Relaxed structures: Ru2GeSi

A uniaxial stress strained Ru2GeSi along [100]. Positive strain is tensile. The atoms and the rest of the lattice relaxed, so that the only stress is the imposed one.

Ru2GeSi (P21), +1.5% uniaxial strain along [100], relaxed in PBEsol (Quantum ESPRESSO):
{"group": "P2_1", "cell": {"a": 4.745, "b": 4.736, "c": 4.826, "beta": 90.97}, "sites": [["Ge", "2a", 0.4083, 0.9102, 0.334], ["Ru", "2a", 0.1175, 0.6202, 0.6316], ["Ru", "2a", 0.3741, 0.3825, 0.1272], ["Si", "2a", 0.0861, 0.0871, 0.8356]]}

Ru2GeSi (P21), +3% uniaxial strain along [100], relaxed in PBEsol (Quantum ESPRESSO):
{"group": "P2_1", "cell": {"a": 4.724, "b": 4.711, "c": 4.898, "beta": 90.99}, "sites": [["Ge", "2a", 0.4059, 0.9099, 0.3309], ["Ru", "2a", 0.1196, 0.6187, 0.6304], ["Ru", "2a", 0.3723, 0.384, 0.1263], ["Si", "2a", 0.089, 0.0874, 0.8322]]}

Ru2GeSi (P21), +4.5% uniaxial strain along [100], relaxed in PBEsol (Quantum ESPRESSO):
{"group": "P2_1", "cell": {"a": 4.708, "b": 4.681, "c": 4.969, "beta": 91.0}, "sites": [["Ge", "2a", 0.4033, 0.9093, 0.3277], ["Ru", "2a", 0.1219, 0.617, 0.6297], ["Ru", "2a", 0.3703, 0.3857, 0.1257], ["Si", "2a", 0.0919, 0.088, 0.8287]]}

Ru2GeSi (P21), +4.5% uniaxial strain along [100], other dimensions held, relaxed in PBEsol (Quantum ESPRESSO):
{"group": "P2_1", "cell": {"a": 4.77, "b": 4.763, "c": 4.969, "beta": 91.0}, "sites": [["Ge", "2a", 0.4061, 0.9112, 0.3284], ["Ru", "2a", 0.1226, 0.6213, 0.6267], ["Ru", "2a", 0.3687, 0.3817, 0.1231], ["Si", "2a", 0.0888, 0.0858, 0.8295]]}
